Monoclinic P4Te3S3 from first principles

This crystal was derived from As2Te3 (C2/m) by replacing 50% of the Te by S in an ordered pattern, then replacing As by P.

How was it computed?
Structure relaxed by rev-vdW-DF2 in the program VASP. Also run on that structure: the hybrid HSE06+D3(BJ) (VASP).

Computing times, on virtual CPUs of a shared Intel Xeon server
Method | k-points | One run
rev-vdW-DF2 (VASP) | 8×8×3 | 2.5 min on 4 CPUs
r2SCAN-L (VASP) | 8×8×3 | 2.7 min on 2 CPUs
HSE06+D3(BJ) (VASP) | 4×4×2 | 12 min on 16 CPUs
One run is the wall time to compute the 10-atom cell from scratch, at fixed geometry with those k-points, plus any analysis of its bands, orbitals and charges, which differs between methods. Semilocal runs correct the energies, forces and stresses of HSE06+D3(BJ) (VASP) for a coarse k-mesh, and a single run's time leaves them out.

Spin-orbit coupling is left out of the properties listed below, though the crystal holds Te. The formation energy's elemental references include orthorhombic P and the S8 molecule. The HSE06+D3(BJ) k-mesh is coarse, which can put its gap about 0.05 eV off.

Where are the atoms?
data_P4Te3S3
_symmetry_space_group_name_H-M 'Cm'
_symmetry_Int_Tables_number 8
_cell_length_a 13.377
_cell_length_b 3.69
_cell_length_c 9.469
_cell_angle_alpha 90
_cell_angle_beta 94.9
_cell_angle_gamma 90
loop_
_atom_site_label
_atom_site_fract_x
_atom_site_fract_y
_atom_site_fract_z
P1 0.8856 0 0.5603
P2 0.1232 0 0.4226
P3 0.7268 0 0.1414
P4 0.3025 0 0.8636
S1 0.8638 0 0.0407
Te1 0.13 0 0.9757
Te2 0.7177 0 0.6859
S2 0.2694 0 0.3587
Te3 0.5274 0 0.2706
S3 0.4535 0 0.6806

What does the calculation predict?
Band gap (eV): rev-vdW-DF2 gives 0.27, HSE06+D3(BJ) gives 0.67
Formation energy (eV/atom): rev-vdW-DF2 gives 0.008
Volume per atom (Å³): rev-vdW-DF2 gives 23.28